Relaxed structures: Pd4InGaAl4

Hydrostatic pressure was applied to Pd4InGaAl4. The atoms and the lattice relaxed at each pressure.

Pd4InGaAl4 (C2/m), at 3 GPa, relaxed in r2SCAN:
{"group": "C2/m", "cell": {"a": 12.699, "b": 4.27, "c": 7.441, "beta": 125.8}, "sites": [["Al", "4i", 0.1761, 0.5, 0.348], ["Al", "4i", 0.1784, 0, 0.8401], ["Ga", "2d", 0, 0.5, 0.5], ["In", "2a", 0, 0, 0], ["Pd", "4i", 0.082, 0.5, 0.9021], ["Pd", "4i", 0.0829, 0, 0.4251]]}

Pd4InGaAl4 (C2/m), at 3 GPa, relaxed in PBEsol:
{"group": "C2/m", "cell": {"a": 12.656, "b": 4.256, "c": 7.419, "beta": 125.81}, "sites": [["Al", "4i", 0.176, 0.5, 0.3473], ["Al", "4i", 0.1783, 0, 0.8402], ["Ga", "2d", 0, 0.5, 0.5], ["In", "2a", 0, 0, 0], ["Pd", "4i", 0.0814, 0.5, 0.9013], ["Pd", "4i", 0.0822, 0, 0.4245]]}

Pd4InGaAl4 (C2/m), at 3 GPa, relaxed in HSE06:
{"group": "C2/m", "cell": {"a": 12.683, "b": 4.278, "c": 7.453, "beta": 125.9}, "sites": [["Al", "4i", 0.176, 0.5, 0.3483], ["Al", "4i", 0.1783, 0, 0.8398], ["Ga", "2d", 0, 0.5, 0.5], ["In", "2a", 0, 0, 0], ["Pd", "4i", 0.0812, 0.5, 0.9013], ["Pd", "4i", 0.0823, 0, 0.4246]]}

Pd4InGaAl4 (C2/m), at 3 GPa, relaxed in HISS:
{"group": "C2/m", "cell": {"a": 12.655, "b": 4.269, "c": 7.435, "beta": 125.9}, "sites": [["Al", "4i", 0.1759, 0.5, 0.3482], ["Al", "4i", 0.1781, 0, 0.8397], ["Ga", "2d", 0, 0.5, 0.5], ["In", "2a", 0, 0, 0], ["Pd", "4i", 0.0809, 0.5, 0.9013], ["Pd", "4i", 0.082, 0, 0.4241]]}

Pd4InGaAl4 (C2/m), at 6 GPa, relaxed in r2SCAN:
{"group": "C2/m", "cell": {"a": 12.621, "b": 4.242, "c": 7.39, "beta": 125.77}, "sites": [["Al", "4i", 0.1761, 0.5, 0.3478], ["Al", "4i", 0.1784, 0, 0.8401], ["Ga", "2d", 0, 0.5, 0.5], ["In", "2a", 0, 0, 0], ["Pd", "4i", 0.0822, 0.5, 0.9026], ["Pd", "4i", 0.0829, 0, 0.425]]}

Pd4InGaAl4 (C2/m), at 6 GPa, relaxed in PBEsol:
{"group": "C2/m", "cell": {"a": 12.579, "b": 4.227, "c": 7.368, "beta": 125.79}, "sites": [["Al", "4i", 0.176, 0.5, 0.3471], ["Al", "4i", 0.1783, 0, 0.8404], ["Ga", "2d", 0, 0.5, 0.5], ["In", "2a", 0, 0, 0], ["Pd", "4i", 0.0816, 0.5, 0.9018], ["Pd", "4i", 0.0823, 0, 0.4245]]}

Pd4InGaAl4 (C2/m), at 6 GPa, relaxed in HSE06:
{"group": "C2/m", "cell": {"a": 12.604, "b": 4.248, "c": 7.401, "beta": 125.87}, "sites": [["Al", "4i", 0.1761, 0.5, 0.348], ["Al", "4i", 0.1783, 0, 0.8399], ["Ga", "2d", 0, 0.5, 0.5], ["In", "2a", 0, 0, 0], ["Pd", "4i", 0.0814, 0.5, 0.9018], ["Pd", "4i", 0.0824, 0, 0.4245]]}

Pd4InGaAl4 (C2/m), at 6 GPa, relaxed in HISS:
{"group": "C2/m", "cell": {"a": 12.579, "b": 4.24, "c": 7.385, "beta": 125.87}, "sites": [["Al", "4i", 0.176, 0.5, 0.348], ["Al", "4i", 0.1782, 0, 0.8398], ["Ga", "2d", 0, 0.5, 0.5], ["In", "2a", 0, 0, 0], ["Pd", "4i", 0.0811, 0.5, 0.9018], ["Pd", "4i", 0.0821, 0, 0.4241]]}

Pd4InGaAl4 (C2/m), at 9 GPa, relaxed in r2SCAN:
{"group": "C2/m", "cell": {"a": 12.55, "b": 4.215, "c": 7.344, "beta": 125.75}, "sites": [["Al", "4i", 0.1762, 0.5, 0.3475], ["Al", "4i", 0.1784, 0, 0.8402], ["Ga", "2d", 0, 0.5, 0.5], ["In", "2a", 0, 0, 0], ["Pd", "4i", 0.0825, 0.5, 0.903], ["Pd", "4i", 0.083, 0, 0.425]]}

Pd4InGaAl4 (C2/m), at 9 GPa, relaxed in PBEsol:
{"group": "C2/m", "cell": {"a": 12.508, "b": 4.201, "c": 7.323, "beta": 125.77}, "sites": [["Al", "4i", 0.1761, 0.5, 0.3469], ["Al", "4i", 0.1784, 0, 0.8404], ["Ga", "2d", 0, 0.5, 0.5], ["In", "2a", 0, 0, 0], ["Pd", "4i", 0.0818, 0.5, 0.9022], ["Pd", "4i", 0.0824, 0, 0.4245]]}

Pd4InGaAl4 (C2/m), at 9 GPa, relaxed in HSE06:
{"group": "C2/m", "cell": {"a": 12.532, "b": 4.221, "c": 7.353, "beta": 125.84}, "sites": [["Al", "4i", 0.1761, 0.5, 0.3478], ["Al", "4i", 0.1783, 0, 0.84], ["Ga", "2d", 0, 0.5, 0.5], ["In", "2a", 0, 0, 0], ["Pd", "4i", 0.0817, 0.5, 0.9023], ["Pd", "4i", 0.0825, 0, 0.4245]]}

Pd4InGaAl4 (C2/m), at 9 GPa, relaxed in HISS:
{"group": "C2/m", "cell": {"a": 12.509, "b": 4.214, "c": 7.339, "beta": 125.85}, "sites": [["Al", "4i", 0.1761, 0.5, 0.3478], ["Al", "4i", 0.1782, 0, 0.8399], ["Ga", "2d", 0, 0.5, 0.5], ["In", "2a", 0, 0, 0], ["Pd", "4i", 0.0814, 0.5, 0.9023], ["Pd", "4i", 0.0821, 0, 0.4241]]}
